Crystal record: LuNbO4 (F-43m)

LuNbO4 was built from AlNbO4 (F-43m) by replacing Al by Y, then replacing Y by Lu.

Structure relaxed by r2SCAN in our DFT code. Relaxed separately: the hybrid HSE06 (our DFT code), PBEsol (VASP) and the machine-learned potential SevenNet-0.

Computing times, on virtual CPUs of a shared AMD EPYC server
Method | k-points | One run
r2SCAN (our DFT code) | 5×5×5 | 21 s on 1 CPU
PBEsol (VASP) | 5×5×5 | not given
r2SCAN+D3(BJ) (our DFT code) | 5×5×5 | 9.9 s on 1 CPU
DD-RSH-CAM (our DFT code) | 3×3×3 | 41 s on 1 CPU
HSE06 (our DFT code) | 3×3×3 | 31 s on 1 CPU
SevenNet-0 | n/a | under 1 s on 1 CPU
One run is the wall time to compute the 6-atom cell from scratch, at fixed geometry with those k-points, plus any analysis of its bands, orbitals and charges, which differs between methods. One run of DD-RSH-CAM (our DFT code) leaves out the run for its permittivity. Semilocal runs correct the energies, forces and stresses of HSE06 (our DFT code) for a coarse k-mesh, and a single run's time leaves them out.

The HSE06 k-mesh is coarse, which can put its gap about 0.05 eV off.

Cubic, F-43m (No. 216), with a = 9.043 Å
O 16e (0.132, 0.132, 0.132)
Lu 4a (0, 0, 0)
Nb 4c (1/4, 1/4, 1/4)

Lu has 4 O at 2.07 Å; Nb has 4 O at 1.84 Å.

At 0 K, r2SCAN finds no imaginary vibration at the zone centre, though SevenNet-0 finds a vibration that is very soft or unstable.

Property | Method and value
Band gap (eV) | r2SCAN gives 5.20, HSE06 gives 6.10, PBEsol gives 4.67
Formation energy (eV/atom) | r2SCAN gives −3.130, HSE06 gives −3.067, PBEsol gives −2.982, SevenNet-0 gives −2.954
Volume per atom (Å³) | r2SCAN gives 30.81, HSE06 gives 30.76, PBEsol gives 30.69, SevenNet-0 gives 31.52
Mean static permittivity | r2SCAN gives 3.8, PBEsol gives 3.9
Bulk modulus (GPa) | HSE06 gives 72, PBEsol gives 71, SevenNet-0 gives 65
Harmonic-mean electron mass (m_e) | r2SCAN gives 0.981, HSE06 gives 0.751, PBEsol gives 1.069
Long-wavelength refractive index | r2SCAN gives 1.50, PBEsol gives 1.54
Shear modulus (GPa) | HSE06 gives 11, PBEsol gives 11, SevenNet-0 gives 9
Debye temperature from elasticity (K) | HSE06 gives 210, PBEsol gives 205, SevenNet-0 gives 191

In r2SCAN the gap is direct; the valence edge is mainly O p. The hybrid DD-RSH-CAM in our DFT code disagrees on the band gap, giving 9.02 eV.

A sample of this composition has been made, with a cell that fits C2/c (Fulle et al., 2016).